La2Rh4IrAs3 (P-4m2)

This crystal was built from La2Rh4NiAs3 (P-4m2) by replacing Ni by Ir.

How was it computed?
Structure relaxed by PBEsol in our DFT code. Also run on that structure: the hybrid HSE06 (our DFT code). Relaxed separately: the machine-learned potential MACE-MPA-0 and r2SCAN (our DFT code).

Computing times, on virtual CPUs of a shared AMD EPYC server
Method | k-points | One run
PBEsol (our DFT code) | 7×7×3 | 32 s on 1 CPU
r2SCAN-L (VASP) | 7×7×3 | not given
r2SCAN (our DFT code) | 7×7×3 | 43 s on 1 CPU
HSE06 (our DFT code) | 7×7×3 | 73 s on 6 CPUs
MACE-MPA-0 | n/a | under 1 s on 1 CPU
PBEsol+DMFT (w2dynamics) | 8×8×4 | not given
One run is the wall time to compute the 10-atom cell from scratch, at fixed geometry with those k-points, plus any analysis of its bands, orbitals and charges, which differs between methods. DMFT's k-points and times are for primitive cells, which can have fewer atoms, and one run covers its bands and all the iterations of its loop.

HSE06 tends to make a metal's bands too wide and its moments too large, so a GGA is often nearer to measurement. The density of states is a broadened average over interpolated bands, and can be 20% or more from the value at the Fermi level itself.

What does the calculation predict?
Method | Formation energy (eV/atom) | Volume per atom (Å³) | Density of states at E_F (states/eV per atom) | Highest phonon at Γ (cm⁻¹)
PBEsol | −0.779 | 18.20 | 0.89 | n/a
HSE06 | n/a | n/a | 0.62 | n/a
MACE-MPA-0 | −0.798 | 18.87 | n/a | 232
r2SCAN | −0.863 | 18.67 | 0.87 | 235

It has no band gap in PBEsol. It has none in HSE06 either. Dynamical mean-field theory (PBEsol+DMFT in w2dynamics; U = 4.5 eV and J = 0.67 eV on Rh d; a static U of 2 eV on As p; no 4f states) describes the paramagnet at 600 K. Such results depend on U and J, and some true Mott insulators stay metals. The paramagnet is a Fermi liquid. It has a mass enhancement of 1.1 and no large unscreened d moment.

What is known of its stability?
At 0 K, r2SCAN finds no imaginary vibration at the zone centre, though MACE-MPA-0 finds it unstable, with imaginary vibration at the zone centre (down to 35i cm⁻¹).

Where are the atoms?
Tetragonal, P-4m2 (No. 115), with a = 4.250 Å, c = 10.075 Å
Ir 1a (0, 0, 0)
As 1b (1/2, 1/2, 0), 2g (1/2, 0, 0.3673)
Rh 1c (1/2, 1/2, 1/2), 1d (0, 0, 1/2), 2g (1/2, 0, 0.1274)
La 2g (0, 1/2, 0.2489)